Relaxed structures: C6N6O3

Hydrostatic pressure was applied to C6N6O3. The atoms and the lattice relaxed at each pressure.

C6N6O3 (P21/c), relaxed in r2SCAN+D3(BJ) (doubtful: two programs disagree under rVV10):
{"group": "P2_1/c", "cell": {"a": 13.498, "b": 8.744, "c": 6.629, "beta": 96.21}, "sites": [["C", "4e", 0.1192, 0.5081, 0.7413], ["C", "4e", 0.1567, 0.6183, 0.614], ["C", "4e", 0.1694, 0.0607, 0.4187], ["C", "4e", 0.2977, 0.0464, 0.6823], ["C", "4e", 0.3848, 0.5274, 0.2763], ["C", "4e", 0.4546, 0.6166, 0.1846], ["N", "4e", 0.0278, 0.0439, 0.2175], ["N", "4e", 0.1091, 0.1522, 0.4998], ["N", "4e", 0.1917, 0.7095, 0.5181], ["N", "4e", 0.2554, 0.1235, 0.8168], ["N", "4e", 0.3925, 0.0046, 0.9705], ["N", "4e", 0.4892, 0.185, 0.3987], ["O", "4e", 0.0213, 0.1414, 0.3743], ["O", "4e", 0.2652, 0.033, 0.4847], ["O", "4e", 0.3145, 0.0965, 0.9957]]}

C6N6O3 (P21/c), relaxed in rVV10 (doubtful: two programs disagree under rVV10):
{"group": "P2_1/c", "cell": {"a": 13.492, "b": 8.756, "c": 6.573, "beta": 95.79}, "sites": [["C", "4e", 0.1175, 0.5075, 0.7385], ["C", "4e", 0.1556, 0.6189, 0.6106], ["C", "4e", 0.168, 0.0619, 0.4177], ["C", "4e", 0.2974, 0.0467, 0.684], ["C", "4e", 0.3847, 0.5285, 0.2779], ["C", "4e", 0.4543, 0.618, 0.1823], ["N", "4e", 0.0253, 0.0448, 0.2142], ["N", "4e", 0.1081, 0.1549, 0.5019], ["N", "4e", 0.1916, 0.7114, 0.5146], ["N", "4e", 0.2543, 0.1248, 0.8205], ["N", "4e", 0.3931, 0.0026, 0.9757], ["N", "4e", 0.4896, 0.1865, 0.4053], ["O", "4e", 0.0185, 0.1446, 0.3746], ["O", "4e", 0.2648, 0.0327, 0.4829], ["O", "4e", 0.3141, 0.0967, 0.0039]]}

C6N6O3 (P21/c), relaxed in HSE06+D3(BJ):
{"group": "P2_1/c", "cell": {"a": 13.674, "b": 8.823, "c": 6.837, "beta": 97.21}, "sites": [["C", "4e", 0.1207, 0.5085, 0.7448], ["C", "4e", 0.1565, 0.6187, 0.6215], ["C", "4e", 0.1703, 0.0593, 0.4183], ["C", "4e", 0.2966, 0.045, 0.6789], ["C", "4e", 0.3835, 0.526, 0.2728], ["C", "4e", 0.4532, 0.6146, 0.1876], ["N", "4e", 0.0313, 0.0449, 0.2184], ["N", "4e", 0.1105, 0.1506, 0.4914], ["N", "4e", 0.1889, 0.7092, 0.5278], ["N", "4e", 0.2554, 0.12, 0.8088], ["N", "4e", 0.3908, 0.0072, 0.9596], ["N", "4e", 0.4913, 0.1832, 0.3893], ["O", "4e", 0.0252, 0.1409, 0.3674], ["O", "4e", 0.2643, 0.0315, 0.4873], ["O", "4e", 0.3139, 0.0953, 0.9812]]}

C6N6O3 (P21/c), at 2 GPa, relaxed in r2SCAN+D3(BJ):
{"group": "P2_1/c", "cell": {"a": 13.051, "b": 8.495, "c": 6.248, "beta": 94.75}, "sites": [["C", "4e", 0.1158, 0.5079, 0.7312], ["C", "4e", 0.1555, 0.6223, 0.5977], ["C", "4e", 0.1684, 0.0643, 0.414], ["C", "4e", 0.2997, 0.0466, 0.6844], ["C", "4e", 0.3869, 0.5344, 0.2809], ["C", "4e", 0.4591, 0.6243, 0.1786], ["N", "4e", 0.0212, 0.0443, 0.2134], ["N", "4e", 0.1066, 0.1584, 0.5044], ["N", "4e", 0.1955, 0.7166, 0.5017], ["N", "4e", 0.2558, 0.1251, 0.8295], ["N", "4e", 0.3929, 0.5056, 0.4875], ["N", "4e", 0.482, 0.1908, 0.4152], ["O", "4e", 0.0154, 0.1457, 0.3792], ["O", "4e", 0.2675, 0.0374, 0.4759], ["O", "4e", 0.3139, 0.0918, 0.0175]]}

C6N6O3 (P21/c), at 2 GPa, relaxed in rVV10:
{"group": "P2_1/c", "cell": {"a": 13.096, "b": 8.52, "c": 6.243, "beta": 94.52}, "sites": [["C", "4e", 0.1149, 0.5077, 0.7304], ["C", "4e", 0.1549, 0.6226, 0.5965], ["C", "4e", 0.1677, 0.0649, 0.4138], ["C", "4e", 0.2998, 0.0466, 0.6857], ["C", "4e", 0.3869, 0.5355, 0.282], ["C", "4e", 0.4588, 0.6254, 0.1769], ["N", "4e", 0.0199, 0.0447, 0.2118], ["N", "4e", 0.1065, 0.1602, 0.5066], ["N", "4e", 0.1956, 0.7175, 0.5003], ["N", "4e", 0.2554, 0.1264, 0.8313], ["N", "4e", 0.3935, 0.5075, 0.4907], ["N", "4e", 0.4826, 0.1915, 0.4205], ["O", "4e", 0.0138, 0.1482, 0.3802], ["O", "4e", 0.2676, 0.0367, 0.475], ["O", "4e", 0.3139, 0.0921, 0.023]]}

C6N6O3 (P21/c), at 2 GPa, relaxed in HSE06+D3(BJ):
{"group": "P2_1/c", "cell": {"a": 13.14, "b": 8.555, "c": 6.31, "beta": 95.02}, "sites": [["C", "4e", 0.1168, 0.5078, 0.733], ["C", "4e", 0.1549, 0.6223, 0.5998], ["C", "4e", 0.1691, 0.0638, 0.4138], ["C", "4e", 0.2993, 0.0457, 0.6831], ["C", "4e", 0.3862, 0.5337, 0.279], ["C", "4e", 0.4583, 0.6237, 0.1794], ["N", "4e", 0.0238, 0.0454, 0.2149], ["N", "4e", 0.1075, 0.1573, 0.4998], ["N", "4e", 0.1925, 0.716, 0.5031], ["N", "4e", 0.2567, 0.1226, 0.8273], ["N", "4e", 0.3919, 0.5041, 0.4819], ["N", "4e", 0.4837, 0.1907, 0.4112], ["O", "4e", 0.0183, 0.1453, 0.3761], ["O", "4e", 0.267, 0.0371, 0.4775], ["O", "4e", 0.3142, 0.0906, 0.0109]]}

C6N6O3 (P21/c), at 4 GPa, relaxed in r2SCAN+D3(BJ):
{"group": "P2_1/c", "cell": {"a": 12.824, "b": 8.318, "c": 6.086, "beta": 94.3}, "sites": [["C", "4e", 0.114, 0.5083, 0.727], ["C", "4e", 0.1552, 0.6246, 0.5906], ["C", "4e", 0.1678, 0.0658, 0.4125], ["C", "4e", 0.3008, 0.0465, 0.6862], ["C", "4e", 0.3881, 0.5385, 0.2844], ["C", "4e", 0.4616, 0.6284, 0.1767], ["N", "4e", 0.0178, 0.0444, 0.2117], ["N", "4e", 0.1052, 0.1615, 0.5073], ["N", "4e", 0.1985, 0.7203, 0.4955], ["N", "4e", 0.256, 0.1262, 0.8357], ["N", "4e", 0.3932, 0.5109, 0.4967], ["N", "4e", 0.4783, 0.1929, 0.4234], ["O", "4e", 0.0122, 0.148, 0.3818], ["O", "4e", 0.2688, 0.0393, 0.4727], ["O", "4e", 0.3136, 0.0899, 0.0282]]}

C6N6O3 (P21/c), at 4 GPa, relaxed in rVV10:
{"group": "P2_1/c", "cell": {"a": 12.886, "b": 8.347, "c": 6.092, "beta": 94.12}, "sites": [["C", "4e", 0.1134, 0.508, 0.7266], ["C", "4e", 0.1547, 0.6246, 0.5891], ["C", "4e", 0.1674, 0.0659, 0.4128], ["C", "4e", 0.301, 0.0461, 0.6876], ["C", "4e", 0.3881, 0.5398, 0.2855], ["C", "4e", 0.4613, 0.6295, 0.1752], ["N", "4e", 0.017, 0.045, 0.2106], ["N", "4e", 0.1055, 0.1627, 0.5101], ["N", "4e", 0.1985, 0.7202, 0.4929], ["N", "4e", 0.256, 0.1274, 0.8372], ["N", "4e", 0.3939, 0.5129, 0.4996], ["N", "4e", 0.4788, 0.193, 0.4287], ["O", "4e", 0.0111, 0.1503, 0.3835], ["O", "4e", 0.2689, 0.0377, 0.4722], ["O", "4e", 0.3139, 0.0902, 0.0331]]}

C6N6O3 (P21/c), at 4 GPa, relaxed in HSE06+D3(BJ):
{"group": "P2_1/c", "cell": {"a": 12.879, "b": 8.358, "c": 6.122, "beta": 94.48}, "sites": [["C", "4e", 0.1146, 0.5081, 0.7281], ["C", "4e", 0.1546, 0.6247, 0.5916], ["C", "4e", 0.1683, 0.0657, 0.4121], ["C", "4e", 0.3004, 0.0459, 0.6852], ["C", "4e", 0.3875, 0.538, 0.2829], ["C", "4e", 0.4612, 0.628, 0.1773], ["N", "4e", 0.0197, 0.0453, 0.2129], ["N", "4e", 0.1055, 0.1606, 0.5031], ["N", "4e", 0.1957, 0.72, 0.4954], ["N", "4e", 0.2568, 0.1239, 0.8348], ["N", "4e", 0.3923, 0.51, 0.4924], ["N", "4e", 0.4792, 0.193, 0.42], ["O", "4e", 0.0144, 0.1475, 0.3791], ["O", "4e", 0.2682, 0.0396, 0.4739], ["O", "4e", 0.3138, 0.0883, 0.0233]]}

C6N6O3 (P21/c), at 6 GPa, relaxed in r2SCAN+D3(BJ):
{"group": "P2_1/c", "cell": {"a": 12.665, "b": 8.178, "c": 5.982, "beta": 94.08}, "sites": [["C", "4e", 0.1128, 0.5086, 0.7243], ["C", "4e", 0.1551, 0.6263, 0.5855], ["C", "4e", 0.1675, 0.0666, 0.4119], ["C", "4e", 0.3016, 0.0463, 0.6878], ["C", "4e", 0.3889, 0.5415, 0.2875], ["C", "4e", 0.4634, 0.6313, 0.1759], ["N", "4e", 0.0155, 0.0445, 0.2107], ["N", "4e", 0.1043, 0.1634, 0.5097], ["N", "4e", 0.2009, 0.7225, 0.4908], ["N", "4e", 0.2561, 0.1271, 0.8399], ["N", "4e", 0.3934, 0.5146, 0.5036], ["N", "4e", 0.4758, 0.1939, 0.4295], ["O", "4e", 0.01, 0.1496, 0.3839], ["O", "4e", 0.2697, 0.0401, 0.4711], ["O", "4e", 0.3134, 0.0889, 0.0355]]}

C6N6O3 (P21/c), at 6 GPa, relaxed in rVV10:
{"group": "P2_1/c", "cell": {"a": 12.729, "b": 8.212, "c": 5.992, "beta": 93.92}, "sites": [["C", "4e", 0.1124, 0.5083, 0.7242], ["C", "4e", 0.1546, 0.626, 0.5844], ["C", "4e", 0.1672, 0.0665, 0.4125], ["C", "4e", 0.3019, 0.0459, 0.6894], ["C", "4e", 0.3889, 0.543, 0.2888], ["C", "4e", 0.463, 0.6324, 0.1747], ["N", "4e", 0.0148, 0.0451, 0.2098], ["N", "4e", 0.1048, 0.1644, 0.5128], ["N", "4e", 0.2009, 0.7222, 0.4886], ["N", "4e", 0.2563, 0.1285, 0.8413], ["N", "4e", 0.3941, 0.5167, 0.5065], ["N", "4e", 0.4764, 0.1935, 0.4345], ["O", "4e", 0.0092, 0.1519, 0.3857], ["O", "4e", 0.2699, 0.0384, 0.4709], ["O", "4e", 0.3139, 0.0893, 0.0403]]}

C6N6O3 (P21/c), at 6 GPa, relaxed in HSE06+D3(BJ):
{"group": "P2_1/c", "cell": {"a": 12.704, "b": 8.206, "c": 6.006, "beta": 94.21}, "sites": [["C", "4e", 0.1133, 0.5084, 0.7249], ["C", "4e", 0.1545, 0.6264, 0.5856], ["C", "4e", 0.1678, 0.0666, 0.4114], ["C", "4e", 0.3012, 0.0458, 0.6871], ["C", "4e", 0.3884, 0.5411, 0.2862], ["C", "4e", 0.4632, 0.631, 0.1764], ["N", "4e", 0.0171, 0.0453, 0.2116], ["N", "4e", 0.1043, 0.1626, 0.5059], ["N", "4e", 0.1982, 0.7223, 0.4894], ["N", "4e", 0.2568, 0.1249, 0.8397], ["N", "4e", 0.3926, 0.5139, 0.4999], ["N", "4e", 0.4764, 0.1941, 0.4264], ["O", "4e", 0.0118, 0.149, 0.3813], ["O", "4e", 0.2691, 0.0407, 0.4721], ["O", "4e", 0.3136, 0.0872, 0.0315]]}
